Computed properties of Hf2Ti2Ni4SiGe3 (Cm)

Hf2Ti2Ni4SiGe3 was modelled from HfTiNi2Si2 (R3m; itself made from TiPtSi by substitution) by replacing 75% of the Si by Ge in an ordered pattern.

Structure relaxed by HSE06 in the program VASP. Relaxed separately: r2SCAN (VASP) and the machine-learned potential SevenNet-l3i5.

Computing times, on virtual CPUs of a shared Intel Xeon server
Method | k-points | One run
HSE06 (VASP) | 3×2×3 | 7.5 min on 16 CPUs
r2SCAN (VASP) | 7×4×7 | 4.3 min on 16 CPUs
mBEEF (VASP) | 7×4×7 | 9.6 min on 8 CPUs
SevenNet-l3i5 | n/a | under 1 s on 1 CPU
One run is the wall time to compute the 12-atom cell from scratch, at fixed geometry with those k-points, plus any analysis of its bands, orbitals and charges, which differs between methods. Semilocal runs correct the energies, forces and stresses of HSE06 (VASP) for a coarse k-mesh, and a single run's time leaves them out.

The properties listed below are for a state with no moment on Ni. The HSE06 k-mesh is coarse, which can put its gap about 0.1 eV off.

The crystal is monoclinic (Cm). Its primitive cell in POSCAR format:
Hf2Ti2Ni4SiGe3
1.0
4.0195 0 0
0 6.9609 0.0001
-2.0098 -1.1601 6.5804
Ge Si Ti Ni Hf
3 1 2 4 2
Direct
0.9965 0.9991 0.9929
0.4966 0.4987 0.9931
0.2541 0.7517 0.5083
0.7542 0.251 0.5084
0.3755 0.1265 0.7509
0.875 0.6234 0.7499
0.8149 0.9436 0.6298
0.3143 0.433 0.6286
0.0576 0.6858 0.1152
0.5608 0.187 0.1215
0.6251 0.876 0.2501
0.1256 0.3742 0.2512

Property | HSE06 | r2SCAN | SevenNet-l3i5
Band gap (eV) | 0.81 | 0.72 | n/a
Formation energy (eV/atom) | −0.811 | −0.788 | −0.705
Volume per atom (Å³) | 15.34 | 15.44 | 15.72
Bulk modulus (GPa) | n/a | n/a | 150
Harmonic-mean hole mass (m_e) | n/a | 0.68 | n/a

In HSE06 the gap is indirect; the valence edge is mainly Ti d and Hf d.

At 0 K, SevenNet-l3i5 finds no imaginary vibration in a supercell of 48 atoms. Its HSE06 energy of mixing from HfTiNi2Si2 and HfTiNi2Ge2 in the R3m structure is +3 meV/atom.